Li4InGaAl2O8 (P-1)

Li4InGaAl2O8 was modelled from Li2GaAlO4 (C2/m; itself made from LiAlO2 by substitution) by replacing 50% of the Ga by In in an ordered pattern.

PBEsol: plane-wave DFT (VASP), gave the structure
HSE06@PBE: hybrid DFT (GPAW), at the PBEsol geometry
SevenNet-l3i5: machine-learned potential, relaxed for itself

Computing times, on virtual CPUs of a shared server
Method | k-points | One run
PBEsol (VASP) | 6×5×5 | not given
r2SCAN (VASP) | 6×5×5 | not given
HSE06@PBE (GPAW) | 3×3×3 | 3.5 min on 4 CPUs
SevenNet-l3i5 | n/a | 1.9 s on 1 CPU
One run is the wall time to compute the 16-atom cell from scratch, at fixed geometry with those k-points, plus any analysis of its bands, orbitals and charges, which differs between methods.

The crystal is triclinic (P-1). Its primitive cell in extended XYZ format, in Å:
16
Lattice="4.8788 1.4549 0.0095 -0.0071 5.8443 0.0036 -0.8235 -2.918 5.0642" pbc="T T T"
Li 1.776 -1.437 3.733
Li 1.82 1.43 3.704
Li 2.232 0.029 1.371
Li 2.275 2.897 1.342
O 0.402 -0.074 4.287
O 0.406 3.006 4.293
O 3.638 4.297 0.786
O 3.65 1.533 0.789
O 0.75 4.39 1.995
O 0.757 1.461 1.91
O 3.295 -0.002 3.165
O 3.294 2.914 3.084
Al -0.414 0.002 2.533
Al -0.417 2.924 2.535
In -0.005 4.383 0.003
Ga -0.002 1.461 0.001

At 0 K, SevenNet-l3i5 finds no imaginary vibration in a supercell of 32 atoms. Its PBEsol energy of mixing from Li2GaAlO4 and Li2InAlO4 in the C2/m structure is +19 meV/atom.

Property | Method and value
Band gap (eV) | PBEsol gives 3.82, HSE06@PBE gives 5.54
Formation energy (eV/atom) | PBEsol gives −2.334, SevenNet-l3i5 gives −2.231
Volume per atom (Å³) | PBEsol gives 9.03, SevenNet-l3i5 gives 9.36
Bulk modulus (GPa) | SevenNet-l3i5 gives 123
Harmonic-mean electron mass (m_e) | PBEsol gives 0.442

In PBEsol the gap is indirect; the valence edge is mainly O p.